Orthorhombic PdMoS4 from first principles

PdMoS4 was derived from SnMoS4 (Imma; itself made from SnS2 by substitution) by replacing Sn by Pd.

Method
The geometry is from PBEsol (VASP, 500 eV cutoff) under symmetry constraints. Values from the machine-learned potential PET-MAD-S 1.6 follow a separate relaxation.

Computing times, on virtual CPUs of a shared server
Method | k-points | One run
PBEsol (VASP) | 7×7×7 | 3.2 min on 4 CPUs
PET-MAD-S 1.6 | n/a | under 1 s on 1 CPU
One run is the wall time to compute the 12-atom cell from scratch, at fixed geometry with those k-points, plus any analysis of its bands, orbitals and charges, which differs between methods.

A machine-learned potential finds that this structure, once disturbed, distorts and gains at least 38 meV per atom. The density of states is a broadened average over interpolated bands, and can be 20% or more from the value at the Fermi level itself. The formation energy's elemental references include the S8 molecule.

Structure
{"space_group": "Imma (No. 74)", "abc_angstrom": [6.451, 7.212, 9.838], "angles": [90, 90, 90], "sites": [["S", "8i", 0.247, 0.25, 0.5077], ["S", "8h", 0, 0.0037, 0.7427], ["Mo", "4d", 0.25, 0.25, 0.75], ["Pd", "4b", 0, 0, 0.5]]}

Properties
Method | Formation energy (eV/atom) | Volume per atom (Å³) | Bulk modulus (GPa) | Density of states within 0.4 eV of E_F (states/eV per atom)
PBEsol | −0.354 | 19.07 | n/a | 0.59
PET-MAD-S 1.6 | −0.437 | 19.23 | 46 | n/a

It has no band gap in PBEsol, and the states at the Fermi level are mainly Mo d and S p.

Stability
At 0 K, PET-MAD-S 1.6 finds it unstable, with imaginary vibration at the zone centre (down to 200i cm⁻¹).